HfSn3Ge2Si2O16 (P1)

This crystal was derived from Sn2GeSiO8 (C2; itself made from SiO2 by substitution) by replacing 25% of the Sn by Hf in an ordered pattern.

The geometry is from PBEsol (VASP, 520 eV cutoff). Single-point runs followed with the hybrid HSE06@PBE (GPAW). Values from the machine-learned potential MACE-MPA-0 follow a separate relaxation.

Computing times, on virtual CPUs of a shared server
Method | k-points | One run
PBEsol (VASP) | 3×3×3 | not given
HSE06@PBE (GPAW) | 2×2×2 | 5.2 min on 8 CPUs
MACE-MPA-0 | n/a | under 1 s on 1 CPU
One run is the wall time to compute the 24-atom cell from scratch, at fixed geometry with those k-points, plus any analysis of its bands, orbitals and charges, which differs between methods.

Property | PBEsol | HSE06@PBE | MACE-MPA-0
Band gap (eV) | 2.97 | 4.80 | n/a
Formation energy (eV/atom) | −2.061 | n/a | −2.174
Volume per atom (Å³) | 17.32 | n/a | 18.79
Bulk modulus (GPa) | n/a | n/a | 14

In PBEsol the gap is direct in this ordered cell; the valence edge is mainly O p; the conduction edge is mainly O p and Sn s.

At 0 K, MACE-MPA-0 finds no imaginary vibration at the zone centre.

The crystal is triclinic (P1). Its primitive cell in extended XYZ format, in Å:
24
Lattice="0.0231 7.3991 -0.0413 7.3954 0.0231 0.0078 -3.6635 -3.6669 -7.5805" pbc="T T T"
O 2.35 3.362 -7.287
O -1.411 -0.208 -7.388
O 5.075 4.098 -3.576
O 1.302 0.33 -3.517
O 2.452 4.181 -4.178
O -1.314 0.362 -4.031
O -0.092 5.135 -1.529
O 3.52 1.518 -1.54
O 5.084 3.453 -0.276
O 1.471 7.058 -0.269
O 0.181 -2.184 -6.183
O 3.896 1.52 -6.096
O -0.209 2.158 -2.383
O 3.584 5.948 -2.475
O 0.259 2.239 -5.06
O 3.975 -1.454 -5.16
Si 0.001 1.293 -3.758
Si 3.778 5.065 -3.84
Ge 3.662 2.442 -0.054
Ge 0.045 6.051 -0.037
Hf 1.337 3.729 -5.683
Sn -2.3 0.022 -5.665
Sn 6.058 3.709 -1.945
Sn 2.357 -0.01 -1.925